Crystal record: V3CrAl2C2 (P3m1)

The starting structure is a calculated one from the Open Quantum Materials Database.

Method
The geometry is from PBEsol (GPAW, 550 eV cutoff) under symmetry constraints. Values from the machine-learned potential PET-OMat-S follow a separate relaxation.

Computing times, on virtual CPUs of a shared Intel Xeon server
Method | k-points | One run
PBEsol (GPAW) | 15×15×3 | 96 s on 6 CPUs
SCAN+rVV10 (VASP) | 15×15×3 | not given
r2SCAN (Quantum ESPRESSO) | 15×15×3 | not given
RPA@PBEsol (VASP) | n/a | not given
PET-OMat-S | n/a | under 1 s on 1 CPU
PBEsol+DMFT (w2dynamics) | 18×18×4 | not given
One run is the wall time to compute the 8-atom cell from scratch, at fixed geometry with those k-points, plus any analysis of its bands, orbitals and charges, which differs between methods. The RPA's time for a cell covers about twenty starts of its program, on the primitive cell and several k-meshes, which count as one run. DMFT's k-points and times are for primitive cells, which can have fewer atoms, and one run covers its bands and all the iterations of its loop.

The properties listed below are for a state with no moment on Cr. The formation energy's elemental references include diamond-cubic C. The density of states is a broadened average over interpolated bands, and can be 20% or more from the value at the Fermi level itself.

Properties
Property | PBEsol | PET-OMat-S
Formation energy (eV/atom) | −0.469 | −0.463
Volume per atom (Å³) | 11.53 | 11.81
Bulk modulus (GPa) | n/a | 164
Density of states at E_F (states/eV per atom) | 0.60 | n/a

It has no band gap in PBEsol, and the states at the Fermi level are mainly V d and Cr d. Dynamical mean-field theory (PBEsol+DMFT in w2dynamics; U = 4.5 eV and J = 0.7 eV on Cr d; U = 4.9 eV and J = 0.64 eV on V d) describes the paramagnet at 600 K. Such results depend on U and J. The paramagnet is a Fermi liquid. It has a mass enhancement of 1.2 and no large unscreened d moment.

Stability
At 0 K, PET-OMat-S finds no imaginary vibration in a supercell of 32 atoms. The RPA's numerical error is about 5 meV per atom in a crystal with a clear gap and 15 in one without (40 in a magnetic metal), or at times three times that, so it doesn't resolve smaller differences. Its formation energies count from magnetic elements whose own energies can be 0.1 to 0.2 eV per atom off. In RPA@PBEsol (VASP), at the PBEsol geometry and so with some strain energy, this crystal's formation energy from the elements is −0.451 eV/atom.

Structure
{"space_group": "P3m1 (No. 156)", "abc_angstrom": [2.873, 2.873, 12.908], "angles": [90, 90, 120], "sites": [["C", "1c", 0.6667, 0.3333, 0.4189], ["C", "1c", 0.6667, 0.3333, 0.9121], ["Al", "1a", 0, 0, 0.673], ["Al", "1b", 0.3333, 0.6667, 0.1656], ["V", "1a", 0, 0, 0.9998], ["V", "1a", 0, 0, 0.3322], ["V", "1b", 0.3333, 0.6667, 0.5056], ["Cr", "1b", 0.3333, 0.6667, 0.8326]]}